Relaxed structures: Hf2TaNbC4

The amount of Y in Hf2TaNbC4 was varied, by putting it in place of one Hf atom (site 3 of 3) in cells of 32 and 16 atoms. In each cell the atoms and the lattice relaxed.

Hf2TaNbC4 (C2/m), relaxed in PBE:
{"group": "C2/m", "cell": {"a": 21.183, "b": 3.22, "c": 5.579, "beta": 95.03}, "sites": [["C", "4i", 0.0645, 0.5, 0.6869], ["C", "4i", 0.0648, 0, 0.1896], ["C", "4i", 0.1852, 0, 0.56], ["C", "4i", 0.1855, 0.5, 0.0635], ["Hf", "2b", 0, 0.5, 0], ["Hf", "2c", 0, 0, 0.5], ["Hf", "4i", 0.2498, 0.5, 0.7504], ["Nb", "4i", 0.125, 0, 0.8753], ["Ta", "4i", 0.125, 0.5, 0.3749]]}

Y substituting for Hf (site 3 of 3) in Hf2TaNbC4 (C2/m), 12.5% Y, relaxed in r2SCAN:
32
Lattice="-0.0008 6.4529 0.0012 0.4897 -3.2275 -5.5688 -10.6301 1.6145 -0.0018" pbc="T T T"
C -6.219 -0.001 -5.213
C -6.211 3.227 -5.22
Nb -2.245 0.004 -4.875
Nb -2.244 3.221 -4.873
C -8.809 1.657 -4.482
C -8.809 4.796 -4.481
Hf -4.945 -1.612 -4.183
Hf -4.947 1.612 -4.18
C -1.09 -1.614 -3.776
C -1.038 1.613 -3.824
Ta -7.653 0.001 -3.475
Ta -7.638 3.227 -3.477
C -3.677 0.007 -3.123
C -3.676 3.22 -3.122
Hf 0.245 -0.001 -2.784
Hf 0.244 3.226 -2.784
C -6.464 1.607 -2.447
C -6.466 4.847 -2.447
Ta -2.488 1.613 -2.095
Ta -2.504 4.839 -2.092
C -9.05 3.227 -1.794
C -9.103 6.453 -1.745
Hf -5.196 3.225 -1.387
Hf -5.195 6.454 -1.389
C -1.332 -0.044 -1.088
C -1.333 3.271 -1.088
Nb -7.896 1.61 -0.696
Nb -7.898 4.846 -0.696
C -3.922 1.614 -0.357
C -3.931 4.839 -0.349
Y 0 1.613 0
Hf -0.001 4.84 0.001

Y substituting for Hf (site 3 of 3) in Hf2TaNbC4 (C2/m), 12.5% Y, relaxed in PBE:
32
Lattice="-0.0006 6.4652 0.0014 0.4906 -3.2338 -5.5788 -10.6522 1.6173 -0.0018" pbc="T T T"
C -6.235 -0.001 -5.224
C -6.227 3.233 -5.23
Nb -2.249 0.003 -4.883
Nb -2.247 3.227 -4.881
C -8.827 1.657 -4.493
C -8.827 4.807 -4.492
Hf -4.954 -1.615 -4.19
Hf -4.956 1.615 -4.187
C -1.093 -1.617 -3.787
C -1.043 1.616 -3.832
Ta -7.67 0 -3.482
Ta -7.652 3.233 -3.483
C -3.683 0.006 -3.13
C -3.682 3.226 -3.129
Hf 0.245 -0.001 -2.789
Hf 0.245 3.232 -2.788
C -6.479 1.611 -2.45
C -6.48 4.855 -2.45
Ta -2.492 1.616 -2.098
Ta -2.511 4.848 -2.095
C -9.069 3.233 -1.793
C -9.12 6.466 -1.746
Hf -5.208 3.231 -1.39
Hf -5.207 6.466 -1.391
C -1.335 -0.041 -1.087
C -1.335 3.274 -1.086
Nb -7.913 1.613 -0.697
Nb -7.916 4.854 -0.697
C -3.927 1.617 -0.356
C -3.936 4.849 -0.349
Y 0 1.616 0
Hf 0 4.849 0.001

Y substituting for Hf (site 3 of 3) in Hf2TaNbC4 (C2/m), 25% Y, relaxed in r2SCAN:
16
Lattice="0 3.2335 0 -0.4882 0 5.5947 10.7091 1.6168 0.0112" pbc="T T T"
Y 0 1.617 0
C 3.968 1.617 0.355
Nb 7.94 1.617 0.711
C 1.402 3.234 1.13
Hf 5.233 3.234 1.4
C 9.114 3.234 1.809
Ta 2.531 1.617 2.105
C 6.499 1.617 2.457
Hf -0.244 0 2.797
C 3.722 3.234 3.149
Ta 7.69 3.234 3.501
C 1.107 1.617 3.797
Hf 4.987 1.617 4.206
C 8.819 1.617 4.476
Nb 2.281 3.234 4.895
C 6.253 3.234 5.251

Y substituting for Hf (site 3 of 3) in Hf2TaNbC4 (C2/m), 25% Y, relaxed in PBE:
16
Lattice="0 3.2392 0 -0.4892 0 5.6037 10.7281 1.6196 0.011" pbc="T T T"
Y 0 1.62 0
C 3.972 1.62 0.355
Nb 7.956 1.62 0.71
C 1.402 3.239 1.127
Hf 5.244 3.239 1.402
C 9.13 3.239 1.807
Ta 2.537 1.62 2.109
C 6.512 1.62 2.461
Hf -0.245 0 2.802
C 3.727 3.239 3.154
Ta 7.702 3.239 3.506
C 1.109 1.62 3.808
Hf 4.995 1.62 4.213
C 8.837 1.62 4.488
Nb 2.283 3.239 4.904
C 6.267 3.239 5.26
